Relaxed structures: PtSn2

In PtSn2, every Pt atom was replaced by Ag, Ir or Au. Each began in the structure of PtSn2, and the atoms and the lattice relaxed within its symmetry.

IrSn2 (Fm-3m), relaxed in PBE (CP2K):
{"group": "Fm-3m", "cell": {"a": 6.478}, "sites": [["Ir", "4a", 0, 0, 0], ["Sn", "8c", 0.25, 0.25, 0.25]]}

AuSn2 (Fm-3m), relaxed in PBE (CP2K):
{"group": "Fm-3m", "cell": {"a": 6.834}, "sites": [["Au", "4a", 0, 0, 0], ["Sn", "8c", 0.25, 0.25, 0.25]]}

AgSn2 (Fm-3m), held on the lattice of PtSn2, relaxed in PBEsol (our DFT code):
{"group": "Fm-3m", "cell": {"a": 6.458}, "sites": [["Ag", "4a", 0, 0, 0], ["Sn", "8c", 0.25, 0.25, 0.25]]}

AgSn2 (Fm-3m), held on the lattice of PtSn2, relaxed in PW91 (VASP):
{"group": "Fm-3m", "cell": {"a": 6.561}, "sites": [["Ag", "4a", 0, 0, 0], ["Sn", "8c", 0.25, 0.25, 0.25]]}

AgSn2 (Fm-3m), held on the lattice of PtSn2, relaxed in r2SCAN (our DFT code):
{"group": "Fm-3m", "cell": {"a": 6.485}, "sites": [["Ag", "4a", 0, 0, 0], ["Sn", "8c", 0.25, 0.25, 0.25]]}

AgSn2 (Fm-3m), held on the lattice of PtSn2, relaxed in PBE (CP2K):
{"group": "Fm-3m", "cell": {"a": 6.599}, "sites": [["Ag", "4a", 0, 0, 0], ["Sn", "8c", 0.25, 0.25, 0.25]]}
